Relaxed structures: CsTeSe3

Films of CsTeSe3 with (001) faces were cut to different thicknesses. Each has the bulk's composition, and bare surfaces. The in-plane lattice was held at the bulk's, and all atoms relaxed.

CsTeSe3 (P21/c), relaxed in HSE06:
{"group": "P2_1/c", "cell": {"a": 7.583, "b": 6.865, "c": 13.988, "beta": 96.78}, "sites": [["Cs", "4e", 0.1468, 0.6127, 0.8628], ["Se", "4e", 0.1196, 0.0908, 0.9752], ["Se", "4e", 0.3464, 0.512, 0.2113], ["Se", "4e", 0.4474, 0.7028, 0.0896], ["Te", "4e", 0.3726, 0.0598, 0.128]]}

CsTeSe3 (P21/c), relaxed in PBEsol:
{"group": "P2_1/c", "cell": {"a": 7.431, "b": 6.685, "c": 13.085, "beta": 94.65}, "sites": [["Cs", "4e", 0.1371, 0.6127, 0.8564], ["Se", "4e", 0.1177, 0.0978, 0.9663], ["Se", "4e", 0.352, 0.5005, 0.2081], ["Se", "4e", 0.4622, 0.6967, 0.0729], ["Te", "4e", 0.3787, 0.0693, 0.1235]]}

CsTeSe3 (P21/c), relaxed in r2SCAN:
{"group": "P2_1/c", "cell": {"a": 7.54, "b": 6.839, "c": 13.805, "beta": 96.06}, "sites": [["Cs", "4e", 0.1434, 0.6116, 0.8603], ["Se", "4e", 0.1178, 0.0944, 0.9721], ["Se", "4e", 0.3475, 0.5086, 0.2103], ["Se", "4e", 0.4498, 0.7004, 0.0852], ["Te", "4e", 0.3741, 0.0632, 0.1264]]}

CsTeSe3 (P21/c), relaxed in r2SCAN+D3(BJ):
{"group": "P2_1/c", "cell": {"a": 7.475, "b": 6.763, "c": 13.475, "beta": 95.81}, "sites": [["Cs", "4e", 0.1382, 0.6097, 0.8573], ["Se", "4e", 0.1155, 0.0967, 0.9687], ["Se", "4e", 0.3465, 0.507, 0.2098], ["Se", "4e", 0.4517, 0.6985, 0.0808], ["Te", "4e", 0.3761, 0.0655, 0.125]]}

The (001) surface of CsTeSe3 (P21/c), 6.5 Å film, relaxed in HSE06:
10
Lattice="7.5773 0 0 0 6.8691 0 0 0 18.4499" pbc="T T F"
Se 4.807 6.585 6.594
Cs 0.904 6.207 7.216
Te 4.558 3.841 7.552
Se 3.83 1.262 8.092
Se 0.442 2.85 8.859
Se 6.039 4.019 9.591
Se 2.65 5.607 10.358
Te 1.922 3.028 10.897
Cs 5.576 0.662 11.234
Se 1.673 0.284 11.856

The (001) surface of CsTeSe3 (P21/c), 6.5 Å film, relaxed in PBEsol:
10
Lattice="7.4307 0 0 0 6.685 0 0 0 18.4499" pbc="T T F"
Se 4.445 6.479 6.656
Cs 0.672 5.99 7.303
Te 4.289 3.864 7.644
Se 3.509 1.24 8.307
Se 0.468 2.696 8.84
Se 5.886 3.989 9.61
Se 2.846 5.445 10.143
Te 2.066 2.821 10.806
Cs 5.683 0.695 11.147
Se 1.909 0.206 11.794

The (001) surface of CsTeSe3 (P21/c), 6.5 Å film, relaxed in r2SCAN:
10
Lattice="7.5381 0 0 0 6.8381 0 0 0 18.4499" pbc="T T F"
Se 4.684 6.594 6.574
Cs 0.821 6.13 7.25
Te 4.483 3.904 7.548
Se 3.724 1.272 8.123
Se 0.454 2.783 8.871
Se 5.993 4.055 9.579
Se 2.723 5.566 10.326
Te 1.963 2.935 10.902
Cs 5.625 0.708 11.2
Se 1.763 0.244 11.876

The (001) surface of CsTeSe3 (P21/c), 6.5 Å film, relaxed in r2SCAN+D3(BJ):
10
Lattice="7.4747 0 0 0 6.7617 0 0 0 18.4499" pbc="T T F"
Se 4.644 6.552 6.564
Cs 0.807 6.046 7.218
Te 4.433 3.867 7.548
Se 3.686 1.258 8.156
Se 0.447 2.725 8.874
Se 5.945 4.036 9.576
Se 2.706 5.504 10.294
Te 1.959 2.895 10.902
Cs 5.585 0.716 11.232
Se 1.748 0.21 11.886

The (001) surface of CsTeSe3 (P21/c), 13.1 Å film, relaxed in HSE06:
20
Lattice="7.5773 0 0 0 6.8691 0 0 0 24.9856" pbc="T T F"
Se 4.813 6.558 6.465
Cs 0.957 6.226 7.05
Te 4.641 4.086 7.401
Se 3.837 1.204 7.997
Se 0.651 2.864 8.56
Se 6.333 4.106 9.306
Se 2.838 5.504 10.258
Te 2.224 3.057 10.809
Cs 5.858 0.825 10.893
Se 1.894 6.784 11.986
Se 4.038 3.35 13
Cs 0.073 4.259 14.093
Te 3.707 6.491 14.177
Se 3.093 2.069 14.728
Se 7.175 0.671 15.68
Se 5.28 6.299 16.426
Se 2.094 4.639 16.988
Te 1.291 0.652 17.585
Cs 4.975 2.791 17.936
Se 1.118 3.124 18.521

The (001) surface of CsTeSe3 (P21/c), 13.1 Å film, relaxed in PBEsol:
20
Lattice="7.4307 0 0 0 6.685 0 0 0 24.9856" pbc="T T F"
Se 4.335 6.488 6.728
Cs 0.643 6 7.182
Te 4.244 3.983 7.746
Se 3.416 1.255 8.417
Se 0.618 2.644 8.623
Se 6.162 3.96 9.457
Se 2.786 5.415 10.165
Te 2.173 2.934 10.881
Cs 5.755 0.759 10.998
Se 1.831 6.672 11.988
Se 3.986 3.33 12.998
Cs 0.061 4.102 13.987
Te 3.643 6.277 14.105
Se 3.03 2.072 14.82
Se 7.086 0.617 15.529
Se 5.198 5.987 16.363
Se 2.4 4.597 16.569
Te 1.573 0.64 17.239
Cs 5.174 2.658 17.804
Se 1.481 3.145 18.258

The (001) surface of CsTeSe3 (P21/c), 13.1 Å film, relaxed in r2SCAN:
20
Lattice="7.5381 0 0 0 6.8381 0 0 0 24.9856" pbc="T T F"
Se 4.673 6.585 6.472
Cs 0.854 6.157 7.039
Te 4.517 4.052 7.439
Se 3.714 1.258 8.037
Se 0.606 2.787 8.571
Se 6.25 4.074 9.331
Se 2.789 5.508 10.223
Te 2.189 3.032 10.814
Cs 5.815 0.789 10.905
Se 1.862 6.787 11.983
Se 4.039 3.368 13.003
Cs 0.086 4.208 14.08
Te 3.711 6.451 14.171
Se 3.112 2.089 14.762
Se 7.189 0.655 15.655
Se 5.294 6.206 16.414
Se 2.187 4.677 16.948
Te 1.384 0.633 17.546
Cs 5.047 2.738 17.946
Se 1.227 3.166 18.514

The (001) surface of CsTeSe3 (P21/c), 13.1 Å film, relaxed in r2SCAN+D3(BJ):
20
Lattice="7.4747 0 0 0 6.7617 0 0 0 24.9856" pbc="T T F"
Se 4.594 6.548 6.531
Cs 0.803 6.079 7.06
Te 4.42 4.002 7.505
Se 3.638 1.258 8.137
Se 0.566 2.731 8.602
Se 6.166 4.035 9.381
Se 2.75 5.459 10.22
Te 2.159 2.984 10.832
Cs 5.786 0.758 10.95
Se 1.83 6.716 12.001
Se 4.022 3.335 12.985
Cs 0.066 4.139 14.036
Te 3.692 6.364 14.154
Se 3.102 2.078 14.766
Se 7.16 0.654 15.604
Se 5.286 6.112 16.383
Se 2.213 4.639 16.848
Te 1.431 0.621 17.481
Cs 5.048 2.698 17.925
Se 1.257 3.167 18.454

The (001) surface of CsTeSe3 (P21/c), 19.6 Å film, relaxed in HSE06:
30
Lattice="7.5773 0 0 0 6.8691 0 0 0 31.5213" pbc="T T F"
Se 4.895 6.522 6.289
Cs 1.038 6.205 6.877
Te 4.725 4.048 7.225
Se 3.928 1.172 7.825
Se 0.738 2.836 8.376
Se 6.415 4.072 9.129
Se 2.923 5.48 10.064
Te 2.301 3.032 10.602
Cs 5.946 0.795 10.741
Se 1.954 6.744 11.788
Se 4.129 3.36 12.815
Cs 0.215 4.198 13.892
Te 3.835 6.45 13.974
Se 3.212 2.032 14.522
Se 7.431 0.619 15.419
Se 5.529 6.25 16.102
Se 2.171 4.837 16.999
Te 1.548 0.419 17.547
Cs 5.168 2.672 17.63
Se 1.254 3.509 18.706
Se 3.429 0.125 19.733
Cs 7.014 6.074 20.781
Te 3.081 3.837 20.919
Se 2.46 1.389 21.457
Se 6.545 2.798 22.392
Se 4.644 4.033 23.146
Se 1.454 5.697 23.696
Te 0.658 2.821 24.297
Cs 4.345 0.664 24.644
Se 0.488 0.347 25.232

The (001) surface of CsTeSe3 (P21/c), 19.6 Å film, relaxed in PBEsol:
30
Lattice="7.4307 0 0 0 6.685 0 0 0 31.5213" pbc="T T F"
Se 4.415 6.453 6.743
Cs 0.718 5.966 7.198
Te 4.325 3.948 7.761
Se 3.488 1.221 8.422
Se 0.688 2.609 8.618
Se 6.237 3.931 9.472
Se 2.828 5.388 10.196
Te 2.192 2.903 10.873
Cs 5.77 0.756 11.073
Se 1.815 6.631 11.987
Se 3.937 3.342 13.074
Cs 0.087 4.081 13.913
Te 3.651 6.215 14.144
Se 2.983 2.016 14.844
Se 7.263 0.651 15.319
Se 5.446 6.034 16.202
Se 2.295 4.669 16.677
Te 1.628 0.47 17.377
Cs 5.192 2.604 17.608
Se 1.341 3.343 18.447
Se 3.463 0.054 19.535
Cs 6.939 5.929 20.448
Te 3.087 3.782 20.648
Se 2.451 1.297 21.325
Se 6.473 2.754 22.049
Se 4.591 4.076 22.903
Se 1.791 5.464 23.1
Te 0.954 2.737 23.76
Cs 4.561 0.719 24.323
Se 0.864 0.232 24.779

The (001) surface of CsTeSe3 (P21/c), 19.6 Å film, relaxed in r2SCAN:
30
Lattice="7.5381 0 0 0 6.8381 0 0 0 31.5213" pbc="T T F"
Se 4.759 6.551 6.301
Cs 0.938 6.13 6.875
Te 4.604 4.016 7.267
Se 3.806 1.224 7.87
Se 0.689 2.756 8.398
Se 6.331 4.046 9.161
Se 2.867 5.479 10.055
Te 2.253 3.003 10.628
Cs 5.882 0.771 10.776
Se 1.909 6.745 11.803
Se 4.089 3.369 12.855
Cs 0.177 4.169 13.876
Te 3.789 6.402 14.008
Se 3.172 2.046 14.585
Se 7.381 0.64 15.385
Se 5.512 6.198 16.136
Se 2.183 4.792 16.937
Te 1.566 0.436 17.513
Cs 5.178 2.669 17.645
Se 1.266 3.469 18.666
Se 3.446 0.093 19.718
Cs 7.011 6.067 20.746
Te 3.102 3.835 20.893
Se 2.488 1.359 21.466
Se 6.562 2.792 22.36
Se 4.666 4.082 23.123
Se 1.549 5.614 23.651
Te 0.751 2.822 24.254
Cs 4.417 0.708 24.647
Se 0.596 0.287 25.22

The (001) surface of CsTeSe3 (P21/c), 19.6 Å film, relaxed in r2SCAN+D3(BJ):
30
Lattice="7.4747 0 0 0 6.7617 0 0 0 31.5213" pbc="T T F"
Se 4.699 6.516 6.442
Cs 0.906 6.05 6.973
Te 4.527 3.968 7.416
Se 3.746 1.225 8.049
Se 0.662 2.698 8.504
Se 6.268 4.011 9.293
Se 2.842 5.428 10.127
Te 2.231 2.954 10.723
Cs 5.85 0.752 10.913
Se 1.869 6.674 11.885
Se 4.055 3.339 12.931
Cs 0.134 4.107 13.881
Te 3.736 6.311 14.068
Se 3.123 2.033 14.671
Se 7.303 0.648 15.347
Se 5.482 6.113 16.175
Se 2.187 4.729 16.851
Te 1.574 0.45 17.454
Cs 5.176 2.654 17.64
Se 1.255 3.423 18.59
Se 3.441 0.088 19.636
Cs 6.935 6.01 20.608
Te 3.079 3.807 20.798
Se 2.468 1.334 21.394
Se 6.517 2.75 22.228
Se 4.648 4.064 23.017
Se 1.564 5.537 23.472
Te 0.783 2.794 24.106
Cs 4.404 0.711 24.548
Se 0.611 0.246 25.08
